Monoclinic Rh3PtCu4 from first principles

Rh3PtCu4 was modelled from Co3PtCu4 (P2/m; itself made from Cu by substitution) by replacing Co by Rh.

We optimised the atoms and lattice with plane-wave r2SCAN in VASP, keeping the symmetry. For comparison we relaxed it with PBEsol (VASP) and the machine-learned potential MACE-MPA-0.

Computing times, on virtual CPUs of a shared Intel Xeon server
Method | k-points | One run
r2SCAN (VASP) | 8×15×6 | not given
PBEsol (VASP) | 8×15×6 | not given
r2SCAN-L (VASP) | 8×15×6 | not given
MACE-MPA-0 | n/a | under 1 s on 1 CPU
PBEsol+DMFT (w2dynamics) | 14×6×6 | 8.9 min on 16 CPUs
One run is the wall time to compute the 8-atom cell from scratch, at fixed geometry with those k-points, plus any analysis of its bands, orbitals and charges, which differs between methods. DMFT's k-points and times are for primitive cells, which can have fewer atoms, and one run covers its bands and all the iterations of its loop.

The density of states is a broadened average over interpolated bands, and can be 20% or more from the value at the Fermi level itself.

Property | Method and value
Formation energy (eV/atom) | r2SCAN gives −0.005, PBEsol gives 0.013, MACE-MPA-0 gives −0.004
Volume per atom (Å³) | r2SCAN gives 12.99, PBEsol gives 12.77, MACE-MPA-0 gives 13.45
Bulk modulus (GPa) | MACE-MPA-0 gives 185
Density of states at E_F (states/eV per atom) | r2SCAN gives 0.80, PBEsol gives 0.88

It has no band gap in r2SCAN, and the states at the Fermi level are mainly Rh d. Dynamical mean-field theory (PBEsol+DMFT in w2dynamics; U = 4.5 eV and J = 0.67 eV on Rh d) describes the paramagnet at 600 K. Such results depend on U and J. The paramagnet is a Fermi liquid. It has a mass enhancement of 1.2 and no large unscreened d moment.

At 0 K, MACE-MPA-0 finds no imaginary vibration in a supercell of 64 atoms.

The crystal is monoclinic (P2/m). Its primitive cell in fractional coordinates:
a, b, c = 5.326, 2.682, 7.274 Å; α, β, γ = 90°, 90.24°, 90°
Rh 0.7457 0.5 0.2591
Rh 0.2543 0.5 0.7409
Rh 0.5 0 0
Cu 0 0 0.5
Cu 0.5 0 0.5
Cu 0.7505 0.5 0.7358
Cu 0.2495 0.5 0.2642
Pt 0 0 0